Relaxed structures: SnGe2As4

In SnGe2As4, one Sn atom in 4 was replaced by Ga or Pb. All runs used one cell of 28 atoms, in which the atoms and the lattice relaxed.

SnGe2As4 (P-42m), relaxed in r2SCAN:
{"group": "P-42m", "cell": {"a": 5.532, "c": 5.718}, "sites": [["As", "4n", 0.2882, 0.2882, 0.7626], ["Ge", "2f", 0, 0.5, 0.5], ["Sn", "1a", 0, 0, 0]]}

SnGe2As4 (P-42m), relaxed in PBEsol:
{"group": "P-42m", "cell": {"a": 5.489, "c": 5.634}, "sites": [["As", "4n", 0.2942, 0.2942, 0.7682], ["Ge", "2f", 0, 0.5, 0.5], ["Sn", "1a", 0, 0, 0]]}

SnGe2As4 (P-42m), relaxed in r2SCAN+rVV10:
{"group": "P-42m", "cell": {"a": 5.505, "c": 5.677}, "sites": [["As", "4n", 0.2896, 0.2896, 0.7643], ["Ge", "2f", 0, 0.5, 0.5], ["Sn", "1a", 0, 0, 0]]}

SnGe2As4 (P-42m), relaxed in revPBE0:
{"group": "P-42m", "cell": {"a": 5.551, "c": 5.734}, "sites": [["As", "4n", 0.2872, 0.2872, 0.7621], ["Ge", "2f", 0, 0.5, 0.5], ["Sn", "1a", 0, 0, 0]]}

Ga substituting for Sn in SnGe2As4 (P-42m), 1 in 4, relaxed in r2SCAN:
{"group": "I-42m", "cell": {"a": 10.989, "c": 11.369}, "sites": [["As", "8i", 0.1358, 0.1358, 0.886], ["As", "8i", 0.1455, 0.1455, 0.3823], ["As", "16j", 0.1443, 0.3542, 0.619], ["Ga", "2a", 0, 0, 0], ["Ge", "16j", 0.0001, 0.2477, 0.2482], ["Sn", "2b", 0, 0, 0.5], ["Sn", "4c", 0, 0.5, 0]]}

Ga substituting for Sn in SnGe2As4 (P-42m), 1 in 4, relaxed in PBEsol:
{"group": "I-42m", "cell": {"a": 10.911, "c": 11.201}, "sites": [["As", "8i", 0.138, 0.138, 0.8884], ["As", "8i", 0.1488, 0.1488, 0.3864], ["As", "16j", 0.1471, 0.3515, 0.616], ["Ga", "2a", 0, 0, 0], ["Ge", "16j", 0.0005, 0.2476, 0.2489], ["Sn", "2b", 0, 0, 0.5], ["Sn", "4c", 0, 0.5, 0]]}

Pb substituting for Sn in SnGe2As4 (P-42m), 1 in 4, relaxed in r2SCAN:
{"group": "I-42m", "cell": {"a": 11.062, "c": 11.537}, "sites": [["As", "8i", 0.1439, 0.1439, 0.3802], ["As", "8i", 0.1483, 0.1483, 0.8775], ["As", "16j", 0.1426, 0.3555, 0.1188], ["Ge", "16j", 0.0012, 0.251, 0.749], ["Pb", "2a", 0, 0, 0], ["Sn", "2b", 0, 0, 0.5], ["Sn", "4c", 0, 0.5, 0]]}

Pb substituting for Sn in SnGe2As4 (P-42m), 1 in 4, relaxed in PBEsol:
{"group": "I-42m", "cell": {"a": 10.977, "c": 11.362}, "sites": [["As", "8i", 0.1467, 0.1467, 0.3824], ["As", "8i", 0.1516, 0.1516, 0.881], ["As", "16j", 0.1457, 0.3527, 0.1161], ["Ge", "16j", 0.0013, 0.251, 0.7495], ["Pb", "2a", 0, 0, 0], ["Sn", "2b", 0, 0, 0.5], ["Sn", "4c", 0, 0.5, 0]]}

Pb substituting for Sn in SnGe2As4 (P-42m), 1 in 4, relaxed in r2SCAN+rVV10:
{"group": "I-42m", "cell": {"a": 11.009, "c": 11.446}, "sites": [["As", "8i", 0.1444, 0.1444, 0.3808], ["As", "8i", 0.1491, 0.1491, 0.8788], ["As", "16j", 0.1433, 0.3549, 0.118], ["Ge", "16j", 0.0013, 0.251, 0.7492], ["Pb", "2a", 0, 0, 0], ["Sn", "2b", 0, 0, 0.5], ["Sn", "4c", 0, 0.5, 0]]}

Pb substituting for Sn in SnGe2As4 (P-42m), 1 in 4, relaxed in revPBE0:
{"group": "I-42m", "cell": {"a": 11.104, "c": 11.563}, "sites": [["As", "8i", 0.1434, 0.1434, 0.3802], ["As", "8i", 0.1474, 0.1474, 0.8776], ["As", "16j", 0.1421, 0.3561, 0.1191], ["Ge", "16j", 0.0011, 0.2509, 0.749], ["Pb", "2a", 0, 0, 0], ["Sn", "2b", 0, 0, 0.5], ["Sn", "4c", 0, 0.5, 0]]}
